Computed properties of HfZrSnSiO8 (Pmmm)

HfZrSnSiO8 was derived from HfGe2SiO8 (Pmmm; itself made from GeO2 by substitution) by replacing 50% of the Ge by Sn in an ordered pattern, then replacing Ge by Zr.

GPAW relaxed the cell in PBEsol, with GPAW's PBE PAW data sets, plane waves to 800 eV, Gaussian smearing of 0.02 eV. That geometry also served for the hybrid HSE06 (VASP). A copy was also relaxed with the machine-learned potential MACE-MPA-0.

Computing times, on virtual CPUs of a shared server
Method | k-points | One run
PBEsol (GPAW) | 8×4×4 | 3.3 min on 4 CPUs
mBJ (VASP) | 8×4×4 | not given
HSE06 (VASP) | 5×2×2 | not given
MACE-MPA-0 | n/a | under 1 s on 1 CPU
One run is the wall time to compute the 12-atom cell from scratch, at fixed geometry with those k-points, plus any analysis of its bands, orbitals and charges, which differs between methods.

A machine-learned potential finds that this structure, once disturbed, distorts and gains at least 16 meV per atom.

The crystal is orthorhombic (Pmmm). Its primitive cell in POSCAR format:
HfZrSnSiO8
1.0
0 -3.0942 0
-6.6086 0 0
0 0 -6.7104
O Si Sn Zr Hf
8 1 1 1 1
Direct
0 0 0.3242
0.5 0.2812 0.5
0 0 0.6758
0.5 0.7188 0.5
0 0.5 0.8026
0.5 0.8062 0
0 0.5 0.1974
0.5 0.1938 0
0.5 0 0.5
0 0 0
0 0.5 0.5
0.5 0.5 0

Property | Method and value
Band gap (eV) | PBEsol gives 1.68, HSE06 gives 3.42
Formation energy (eV/atom) | PBEsol gives −2.707, MACE-MPA-0 gives −2.794
Volume per atom (Å³) | PBEsol gives 11.43, MACE-MPA-0 gives 11.74
Bulk modulus (GPa) | MACE-MPA-0 gives 208
Harmonic-mean electron mass (m_e) | PBEsol gives 0.484
Harmonic-mean hole mass (m_e) | PBEsol gives 2.27

In PBEsol the gap is direct; the valence edge is mainly O p. mBJ in the program VASP disagrees on the harmonic-mean electron mass, giving 0.668 m_e.

At 0 K, MACE-MPA-0 finds it unstable, with imaginary vibration at the zone centre (down to 113i cm⁻¹).